Relaxed structures: TaIrGe

Films of TaIrGe with (110) faces were cut to different thicknesses. Each has the bulk's composition, and bare surfaces. Indices refer to the conventional cell of the ordered crystal (F-43m). The in-plane lattice was held at the bulk's, and all atoms relaxed.

TaIrGe (F-43m), relaxed in r2SCAN+D3(BJ):
{"group": "F-43m", "cell": {"a": 5.963}, "sites": [["Ge", "4b", 0, 0, 0.5], ["Ir", "4c", 0.25, 0.25, 0.25], ["Ta", "4a", 0, 0, 0]]}

The (110) surface of TaIrGe (F-43m), 6.3 Å film, relaxed in r2SCAN:
9
Lattice="5.9837 0 0 0 4.2311 0 0 0 17.2154" pbc="T T F"
Ge 0.051 2.116 6.425
Ta 2.942 2.116 6.518
Ir 4.435 0 6.611
Ta 0.011 0 8.608
Ge 2.992 0 8.608
Ir 1.587 2.116 8.608
Ir 4.435 0 10.604
Ta 2.942 2.116 10.697
Ge 0.051 2.116 10.79

The (110) surface of TaIrGe (F-43m), 6.3 Å film, relaxed in PBEsol:
9
Lattice="5.9616 0 0 0 4.2155 0 0 0 17.2154" pbc="T T F"
Ge 0.029 2.108 6.441
Ta 2.945 2.108 6.521
Ir 4.422 0 6.619
Ta 0.022 0 8.608
Ge 2.981 0 8.608
Ir 1.581 2.108 8.608
Ir 4.422 0 10.596
Ta 2.945 2.108 10.695
Ge 0.029 2.108 10.775

The (110) surface of TaIrGe (F-43m), 6.3 Å film, relaxed in r2SCAN+D3(BJ):
9
Lattice="5.9628 0 0 0 4.2164 0 0 0 17.2154" pbc="T T F"
Ge 0.056 2.108 6.418
Ta 2.925 2.108 6.515
Ir 4.422 0 6.606
Ta 0.008 0 8.608
Ge 2.985 0 8.608
Ir 1.581 2.108 8.608
Ir 4.422 0 10.609
Ta 2.925 2.108 10.701
Ge 0.056 2.108 10.797

The (110) surface of TaIrGe (F-43m), 8.4 Å film, relaxed in r2SCAN:
12
Lattice="5.9837 0 0 0 4.2311 0 0 0 19.3231" pbc="T T F"
Ge 0.088 2.116 6.387
Ir 4.418 0 6.592
Ta 2.921 2.116 6.554
Ta 0.006 0 8.532
Ge 2.992 0 8.632
Ir 1.542 2.116 8.629
Ir 4.534 0 10.694
Ge 0 2.116 10.691
Ta 2.998 2.116 10.791
Ir 1.426 2.116 12.731
Ta 5.913 0 12.769
Ge 3.08 0 12.936

The (110) surface of TaIrGe (F-43m), 8.4 Å film, relaxed in PBEsol:
12
Lattice="5.9616 0 0 0 4.2155 0 0 0 19.3231" pbc="T T F"
Ge 0.055 2.108 6.412
Ir 4.404 0 6.611
Ta 2.924 2.108 6.554
Ta 0.016 0 8.545
Ge 2.984 0 8.644
Ir 1.541 2.108 8.623
Ir 4.522 0 10.7
Ge 0.003 2.108 10.679
Ta 2.997 2.108 10.778
Ir 1.423 2.108 12.713
Ta 5.904 0 12.769
Ge 3.035 0 12.911

The (110) surface of TaIrGe (F-43m), 8.4 Å film, relaxed in r2SCAN+D3(BJ):
12
Lattice="5.9628 0 0 0 4.2164 0 0 0 19.3231" pbc="T T F"
Ge 0.089 2.108 6.387
Ir 4.404 0 6.588
Ta 2.907 2.108 6.551
Ta 0.004 0 8.534
Ge 2.984 0 8.632
Ir 1.537 2.108 8.631
Ir 4.518 0 10.692
Ge 0.003 2.108 10.691
Ta 2.986 2.108 10.789
Ir 1.423 2.108 12.735
Ta 5.888 0 12.772
Ge 3.071 0 12.936

The (110) surface of TaIrGe (F-43m), 10.5 Å film, relaxed in r2SCAN:
15
Lattice="5.9837 0 0 0 4.2311 0 0 0 21.4308" pbc="T T F"
Ge 0.043 2.116 6.409
Ta 2.92 2.116 6.528
Ir 4.419 0 6.594
Ta 0.006 0 8.553
Ge 2.995 0 8.624
Ir 1.549 2.116 8.606
Ir 4.503 0 10.715
Ge 0.02 2.116 10.715
Ta 3.028 2.116 10.715
Ge 2.995 0 12.807
Ir 1.549 2.116 12.825
Ta 0.006 0 12.878
Ir 4.419 0 14.837
Ta 2.92 2.116 14.902
Ge 0.043 2.116 15.022

The (110) surface of TaIrGe (F-43m), 10.5 Å film, relaxed in PBEsol:
15
Lattice="5.9616 0 0 0 4.2155 0 0 0 21.4308" pbc="T T F"
Ge 5.951 2.108 6.45
Ta 2.925 2.108 6.531
Ir 4.405 0 6.62
Ta 0.022 0 8.57
Ge 2.989 0 8.639
Ir 1.547 2.108 8.609
Ir 4.498 0 10.715
Ge 0.027 2.108 10.715
Ta 3.021 2.108 10.715
Ge 2.989 0 12.791
Ir 1.547 2.108 12.822
Ta 0.022 0 12.861
Ir 4.405 0 14.811
Ta 2.925 2.108 14.9
Ge 5.951 2.108 14.981

The (110) surface of TaIrGe (F-43m), 10.5 Å film, relaxed in r2SCAN+D3(BJ):
15
Lattice="5.9628 0 0 0 4.2164 0 0 0 21.4308" pbc="T T F"
Ge 0.047 2.108 6.409
Ta 2.905 2.108 6.529
Ir 4.405 0 6.593
Ta 0.003 0 8.556
Ge 2.987 0 8.626
Ir 1.542 2.108 8.611
Ir 4.488 0 10.715
Ge 0.022 2.108 10.715
Ta 3.015 2.108 10.715
Ge 2.987 0 12.805
Ir 1.542 2.108 12.82
Ta 0.003 0 12.875
Ir 4.405 0 14.838
Ta 2.905 2.108 14.902
Ge 0.047 2.108 15.021

The (110) surface of TaIrGe (F-43m), 12.6 Å film, relaxed in r2SCAN:
18
Lattice="5.9837 0 0 0 4.2311 0 0 0 23.5386" pbc="T T F"
Ge 0.041 2.116 6.406
Ta 2.913 2.116 6.527
Ir 4.412 0 6.591
Ta 0.003 0 8.543
Ge 2.989 0 8.623
Ir 1.543 2.116 8.608
Ir 4.507 0 10.703
Ge 0.021 2.116 10.705
Ta 3.019 2.116 10.727
Ta 0.027 0 12.811
Ge 3.012 0 12.833
Ir 1.515 2.116 12.836
Ir 4.535 0 14.931
Ge 5.981 2.116 14.916
Ta 2.994 2.116 14.995
Ir 1.42 2.116 16.948
Ta 5.905 0 17.012
Ge 3.032 0 17.132

The (110) surface of TaIrGe (F-43m), 12.6 Å film, relaxed in PBEsol:
18
Lattice="5.9616 0 0 0 4.2155 0 0 0 23.5386" pbc="T T F"
Ta 2.917 2.108 6.532
Ge 5.952 2.108 6.453
Ir 4.394 0 6.617
Ta 0.015 0 8.564
Ge 2.981 0 8.643
Ir 1.54 2.108 8.61
Ir 4.498 0 10.712
Ge 0.027 2.108 10.708
Ta 3.014 2.108 10.727
Ta 0.033 0 12.811
Ge 3.007 0 12.83
Ir 1.517 2.108 12.827
Ir 4.521 0 14.928
Ge 0 2.108 14.895
Ta 2.996 2.108 14.975
Ir 1.414 2.108 16.922
Ta 5.897 0 17.007
Ge 2.971 0 17.085

The (110) surface of TaIrGe (F-43m), 12.6 Å film, relaxed in r2SCAN+D3(BJ):
18
Lattice="5.9628 0 0 0 4.2164 0 0 0 23.5386" pbc="T T F"
Ge 0.043 2.108 6.413
Ta 2.899 2.108 6.53
Ir 4.398 0 6.594
Ta 0.001 0 8.55
Ge 2.981 0 8.628
Ir 1.537 2.108 8.615
Ir 4.491 0 10.705
Ge 0.022 2.108 10.708
Ta 3.007 2.108 10.73
Ta 0.026 0 12.809
Ge 3.003 0 12.83
Ir 1.51 2.108 12.833
Ir 4.519 0 14.924
Ge 5.962 2.108 14.91
Ta 2.982 2.108 14.989
Ir 1.417 2.108 16.945
Ta 5.88 0 17.008
Ge 3.025 0 17.126
